Crystal record: CsRbNa2SeS (Imm2)

This crystal was built from CsRbNa2S2 (P4mm) by replacing 50% of the S by Se in an ordered pattern.

How was it computed?
HSE06: hybrid DFT (VASP), gave the structure
r2SCAN: meta-GGA DFT (VASP), relaxed for itself

Computing times, on virtual CPUs of a shared AMD EPYC server
Method | k-points | One run
HSE06 (VASP) | 3×3×3 | not given
r2SCAN (VASP) | 4×4×4 | not given
MS2 (GPAW) | 4×4×4 | 14 min on 2 CPUs
HLE17 (VASP) | 4×4×4 | not given
LC-ωPBE (VASP) | 3×3×3 | not given
One run is the wall time to compute the 12-atom cell from scratch, at fixed geometry with those k-points, plus any analysis of its bands, orbitals and charges, which differs between methods. Semilocal runs correct the energies, forces and stresses of HSE06 (VASP) for a coarse k-mesh, and a single run's time leaves them out.

The formation energy's elemental references include the S8 molecule. The HSE06 k-mesh is coarse, which can put its gap about 0.05 eV off.

What does the calculation predict?
Band gap (eV): HSE06 gives 3.10, r2SCAN gives 2.76
Formation energy (eV/atom): HSE06 gives −1.168, r2SCAN gives −1.297
Volume per atom (Å³): HSE06 gives 31.02, r2SCAN gives 30.76

In HSE06 the gap is indirect; the conduction edge is mainly Na s, Se s and S s. LC-ωPBE typically makes a semiconductor's gap 4.5 eV too wide. The hybrid LC-ωPBE in the program VASP disagrees on the band gap, giving 7.86 eV. LDA in the program VASP disagrees on the band gap, giving 1.89 eV.

What is known of its stability?
At 0 K, the machine-learned potential MACE-MPA-0 finds no imaginary vibration in a supercell of 48 atoms. Its HSE06 energy of mixing from CsRbNa2S2 and CsRbNa2Se2 in the P4mm structure is +4 meV/atom.

Where are the atoms?
The crystal is orthorhombic (Imm2). Its primitive cell in POSCAR format:
CsRbNa2SeS
1.0
-4.851 4.851 0
-4.8622 -4.8622 0
4.8566 0.0056 7.8921
Na S Se Rb Cs
4 2 2 2 2
Direct
0.0718 0.0798 0.6443
0.5725 0.5645 0.6443
0.5725 0.0798 0.6443
0.0718 0.5645 0.6443
0.2245 0.2245 0.449
0.9192 0.4192 0.8384
0.7198 0.7198 0.4396
0.4235 0.9235 0.8469
0.1499 0.6499 0.2998
0.6512 0.1512 0.3024
0.0003 0.0003 0.0006
0.4957 0.4957 0.9914